Tetragonal LiMgAsO4 from first principles

LiMgAsO4 was built from NaMgAsO4 (I-4) by replacing Na by Li.

How was it computed?
The geometry is from PBEsol (VASP, 520 eV cutoff) under symmetry constraints. Values from the hybrid HSE06 (VASP), the machine-learned potential SevenNet-0 and r2SCAN (VASP) follow a separate relaxation.

Computing times, on virtual CPUs of a shared Intel Xeon server
Method | k-points | One run
PBEsol (VASP) | 6×6×6 | 34 s on 1 CPU
r2SCAN (VASP) | 6×6×6 | 93 s on 1 CPU
TM (VASP) | 6×6×6 | 93 s on 1 CPU
HSE06 (VASP) | 3×3×3 | 2.1 min on 2 CPUs
HSEsol (VASP) | 3×3×3 | 3.1 min on 1 CPU
RPA@r2SCAN (VASP) | n/a | 22 min on 16 CPUs
SevenNet-0 | n/a | under 1 s on 1 CPU
One run is the wall time to compute the 7-atom cell from scratch, at fixed geometry with those k-points, plus any analysis of its bands, orbitals and charges, which differs between methods. Semilocal runs correct the energies, forces and stresses of HSE06 (VASP) and HSEsol (VASP) for a coarse k-mesh, and a single run's time leaves them out. The RPA's time for a cell covers about twenty starts of its program, on the primitive cell and several k-meshes, which count as one run.

The HSE06 k-mesh is coarse, which can put its gap about 0.05 eV off. A review of the runs doubts the formation energy from RPA@r2SCAN (VASP), as the k-mesh, or the interpolation on it, may be too coarse.

Where are the atoms?
data_LiMgAsO4
_symmetry_space_group_name_H-M 'I-4'
_symmetry_Int_Tables_number 82
_cell_length_a 4.895
_cell_length_b 4.895
_cell_length_c 7.7
_cell_angle_alpha 90
_cell_angle_beta 90
_cell_angle_gamma 90
loop_
_atom_site_label
_atom_site_fract_x
_atom_site_fract_y
_atom_site_fract_z
O1 0.3015 0.2064 0.1226
Li1 0 0 0
Mg1 0 0 0.5
As1 0.5 0 0.25

Li has 4 O at 2.02 Å; Mg has 4 O at 1.98 Å; As has 4 O at 1.71 Å.

What does the calculation predict?
Property | Method and value
Band gap (eV) | PBEsol gives 3.83, HSE06 gives 5.92, r2SCAN gives 4.69
Formation energy (eV/atom) | PBEsol gives −2.009, HSE06 gives −2.062, SevenNet-0 gives −1.988, r2SCAN gives −2.164
Volume per atom (Å³) | PBEsol gives 13.18, HSE06 gives 13.18, SevenNet-0 gives 13.73, r2SCAN gives 13.02
Mean static permittivity | PBEsol gives 5.3
Bulk modulus (GPa) | PBEsol gives 53, SevenNet-0 gives 50
Harmonic-mean electron mass (m_e) | PBEsol gives 0.498, HSE06 gives 0.488, r2SCAN gives 0.503

In PBEsol the gap is indirect; the valence edge is mainly O p; the conduction edge is mainly O p and O s.

What is known of its stability?
At 0 K, PBEsol finds no imaginary vibration at the zone centre. The RPA's numerical error is about 5 meV per atom in a crystal with a clear gap and 15 in one without, or at times three times that, so it doesn't resolve smaller differences. In RPA@r2SCAN (VASP), at the PBEsol geometry and so with some strain energy, this crystal's formation energy from the elements is −2.204 eV/atom.